MgMo5Te8 (F-43m)

MgMo5Te8 was built from MgCr5Se8 (F-43m) by replacing Cr by Mo, then replacing Se by Te.

Method
The geometry is from r2SCAN (our DFT code, 500 eV cutoff) under symmetry constraints. Values from the hybrid HSE06 (VASP), PBEsol (our DFT code) and the machine-learned potential MACE-MPA-0 follow a separate relaxation.

Computing times, on virtual CPUs of a shared AMD EPYC server
Method | k-points | One run
r2SCAN (our DFT code) | 5×5×5 | 92 s on 1 CPU
r2SCAN (VASP) | 5×5×5 | not given
PBEsol (our DFT code) | 5×5×5 | 59 s on 1 CPU
r2SCAN+SOC (our DFT code) | 5×5×5 | 68 s on 8 CPUs
B1WC (VASP) | 2×2×2 | not given
HSE06 (VASP) | 2×2×2 | not given
MACE-MPA-0 | n/a | under 1 s on 1 CPU
One run is the wall time to compute the 14-atom cell from scratch, at fixed geometry with those k-points, plus any analysis of its bands, orbitals and charges, which differs between methods. Semilocal runs correct the energies, forces and stresses of B1WC (VASP) and HSE06 (VASP) for a coarse k-mesh, and a single run's time leaves them out.

Spin-orbit coupling is left out of the properties listed below, though the crystal holds Te. The HSE06 k-mesh is coarse, which can put its gap about 0.05 eV off.

Structure
data_MgMo5Te8
_symmetry_space_group_name_H-M 'F-43m'
_symmetry_Int_Tables_number 216
_cell_length_a 11.448
_cell_length_b 11.448
_cell_length_c 11.448
_cell_angle_alpha 90
_cell_angle_beta 90
_cell_angle_gamma 90
loop_
_atom_site_label
_atom_site_fract_x
_atom_site_fract_y
_atom_site_fract_z
Mg1 0 0 0
Mo1 0.25 0.25 0.25
Mo2 0.1039 0.1039 0.6039
Te1 0.1239 0.1239 0.3761
Te2 0.1405 0.1405 0.8595

Mg has 4 Te at 2.78 Å.

Properties
Property | r2SCAN | HSE06 | PBEsol | MACE-MPA-0
Band gap (eV) | 0.26 | 0.66 | 0.12 | n/a
Formation energy (eV/atom) | 0.045 | 0.046 | 0.128 | 0.096
Volume per atom (Å³) | 26.79 | 26.28 | 26.03 | 27.01
Bulk modulus (GPa) | 84 | n/a | 88 | 78
Harmonic-mean electron mass (m_e) | n/a | 1.351 | n/a | n/a
Harmonic-mean hole mass (m_e) | n/a | 0.98 | n/a | n/a
Shear modulus (GPa) | 24 | n/a | 14 | 13

The r2SCAN gap is so narrow that the bands may be crossed or inverted.

Stability
At 0 K, PBEsol finds no imaginary vibration at the zone centre. In r2SCAN it is unstable against its elements.